Relaxed structures: MgAgSb

In MgAgSb, every Mg atom was replaced by Cu, Zn or Sn. Each began in the structure of MgAgSb, and the atoms and the lattice relaxed within its symmetry.

MgAgSb (P4/nmm), relaxed in HSE06:
{"group": "P4/nmm", "origin": 2, "cell": {"a": 4.397, "c": 6.909}, "sites": [["Ag", "2a", 0.25, 0.75, 0], ["Mg", "2c", 0.25, 0.25, 0.6922], ["Sb", "2c", 0.25, 0.25, 0.2775]]}

CuAgSb (P4/nmm), relaxed in PBEsol:
{"group": "P4/nmm", "origin": 2, "cell": {"a": 4.056, "c": 6.528}, "sites": [["Ag", "2a", 0.25, 0.75, 0], ["Cu", "2c", 0.25, 0.25, 0.719], ["Sb", "2c", 0.25, 0.25, 0.3219]]}

CuAgSb (P4/nmm), relaxed in HSE06:
{"group": "P4/nmm", "origin": 2, "cell": {"a": 4.135, "c": 6.58}, "sites": [["Ag", "2a", 0.25, 0.75, 0], ["Cu", "2c", 0.25, 0.25, 0.7115], ["Sb", "2c", 0.25, 0.25, 0.3129]]}

ZnAgSb (P4/nmm), unstable to distortion according to a learned potential, relaxed in PBEsol:
{"group": "P4/nmm", "origin": 2, "cell": {"a": 4.283, "c": 6.471}, "sites": [["Ag", "2a", 0.25, 0.75, 0], ["Sb", "2c", 0.25, 0.25, 0.3113], ["Zn", "2c", 0.25, 0.25, 0.7298]]}

ZnAgSb (P4/nmm), unstable to distortion according to a learned potential, relaxed in HSE06:
{"group": "P4/nmm", "origin": 2, "cell": {"a": 4.377, "c": 6.513}, "sites": [["Ag", "2a", 0.25, 0.75, 0], ["Sb", "2c", 0.25, 0.25, 0.3011], ["Zn", "2c", 0.25, 0.25, 0.7167]]}

SnAgSb (P4/nmm), unstable to distortion according to a learned potential, relaxed in PBEsol:
{"group": "P4/nmm", "origin": 2, "cell": {"a": 4.324, "c": 7.855}, "sites": [["Ag", "2a", 0.25, 0.75, 0], ["Sb", "2c", 0.25, 0.25, 0.2549], ["Sn", "2c", 0.25, 0.25, 0.6786]]}

SnAgSb (P4/nmm), unstable to distortion according to a learned potential, relaxed in HSE06:
{"group": "P4/nmm", "origin": 2, "cell": {"a": 4.387, "c": 7.906}, "sites": [["Ag", "2a", 0.25, 0.75, 0], ["Sb", "2c", 0.25, 0.25, 0.2574], ["Sn", "2c", 0.25, 0.25, 0.674]]}
